Computed properties of Ba4Zr3Te10 (I4/mmm)

This crystal was built from Ba4Zr3S10 (I4/mmm) by replacing S by Te.

How was it computed?
The geometry is from r2SCAN (our DFT code, 500 eV cutoff) under symmetry constraints. Single-point runs followed with vdW-DF2 (VASP). Values from PBEsol (our DFT code) and the machine-learned potential MACE-MPA-0 follow a separate relaxation.

Computing times, on virtual CPUs of a shared AMD EPYC server
Method | k-points | One run
r2SCAN (our DFT code) | 5×5×5 | 2 min on 2 CPUs
r2SCAN (VASP) | 5×5×5 | not given
PBEsol (our DFT code) | 5×5×5 | 62 s on 2 CPUs
vdW-DF2 (VASP) | 5×5×5 | not given
r2SCAN+SOC (our DFT code) | 5×5×5 | 70 s on 8 CPUs
MACE-MPA-0 | n/a | under 1 s on 1 CPU
One run is the wall time to compute the 17-atom cell from scratch, at fixed geometry with those k-points, plus any analysis of its bands, orbitals and charges, which differs between methods.

A machine-learned potential finds that this structure, once disturbed, distorts and gains at least 37 meV per atom. vdW-DF2 is the second nonlocal van der Waals functional, made for molecules. The density of states is a broadened average over interpolated bands, and can be 20% or more from the value at the Fermi level itself.

Where are the atoms?
The crystal is tetragonal, I4/mmm (No. 139), with a = 5.648 Å, c = 39.878 Å. Its sites are Te 4c (0, 1/2, 0), 4e (0, 0, 0.0714), 4e (0, 0, 0.2170), 8g (0, 1/2, 0.1390); Zr 2a (0, 0, 0), 4e (0, 0, 0.1473); Ba 4e (0, 0, 0.3040), 4e (0, 0, 0.4348).

What does the calculation predict?
Method | Formation energy (eV/atom) | Volume per atom (Å³) | Density of states within 0.4 eV of E_F (states/eV per atom)
r2SCAN | −1.433 | 37.42 | 0.19
PBEsol | −1.187 | 35.61 | 0.24
MACE-MPA-0 | −1.216 | 36.97 | n/a
vdW-DF2 | n/a | n/a | 0.23

It has no band gap in r2SCAN, and the states at the Fermi level are mainly Te p.

What is known of its stability?
At 0 K, MACE-MPA-0 finds it unstable, with imaginary vibration at the zone centre (down to 33i cm⁻¹).